Tetragonal Nb2Mo2VCr3C4 from first principles

This crystal was built from NbMoCr2C2 (P4mm; itself made from NbCrN by substitution) by replacing 25% of the Cr by V in an ordered pattern.

Method
Our DFT code relaxed the cell in r2SCAN, with our DFT code's soft PAW datasets, plane waves to 500 eV, Gaussian smearing of 0.1 eV. A copy was also relaxed with the hybrid HSE06 (our DFT code) and PBEsol (our DFT code).

Computing times, on virtual CPUs of a shared AMD EPYC server
Method | k-points | One run
r2SCAN (our DFT code) | 7×7×7 | 90 s on 1 CPU
PBEsol (our DFT code) | 7×7×7 | 43 s on 1 CPU
TPSS (VASP) | 7×7×7 | not given
HSE06 (our DFT code) | 7×7×7 | 73 s on 8 CPUs
One run is the wall time to compute the 12-atom cell from scratch, at fixed geometry with those k-points, plus any analysis of its bands, orbitals and charges, which differs between methods.

The properties listed below are for a state with no moment on Cr. The formation energy's elemental references include diamond-cubic C. HSE06 tends to make a metal's bands too wide and its moments too large, so a GGA is often nearer to measurement. The density of states is a broadened average over interpolated bands, and can be 20% or more from the value at the Fermi level itself.

Properties
Property | r2SCAN | HSE06 | PBEsol
Formation energy (eV/atom) | −0.204 | −0.009 | −0.255
Volume per atom (Å³) | 11.36 | 11.14 | 11.14
Bulk modulus (GPa) | n/a | n/a | 284
Density of states within 0.4 eV of E_F (states/eV per atom) | 0.61 | 0.47 | 0.63
Shear modulus (GPa) | n/a | n/a | 165

It has no band gap in r2SCAN, and the states at the Fermi level are mainly Cr d and Mo d. It has none in HSE06 either. The machine-learned potential SevenNet-0 disagrees on the shear modulus, giving 70 GPa.

Stability
At 0 K, r2SCAN finds no imaginary vibration at the zone centre. Its r2SCAN energy of mixing from NbMoCr2C2 and NbMoV2C2 in the P4mm structure is −15 meV/atom.

Structure
data_Nb2Mo2VCr3C4
_symmetry_space_group_name_H-M 'I4mm'
_symmetry_Int_Tables_number 107
_cell_length_a 4.376
_cell_length_b 4.376
_cell_length_c 14.232
_cell_angle_alpha 90
_cell_angle_beta 90
_cell_angle_gamma 90
loop_
_atom_site_label
_atom_site_fract_x
_atom_site_fract_y
_atom_site_fract_z
C1 0 0 0.0748
C2 0 0 0.5774
C3 0 0.5 0.424
V1 0 0 0.2128
Cr1 0 0 0.7114
Cr2 0 0.5 0.2876
Nb1 0 0 0.4235
Nb2 0 0 0.9238
Mo1 0 0.5 0.0766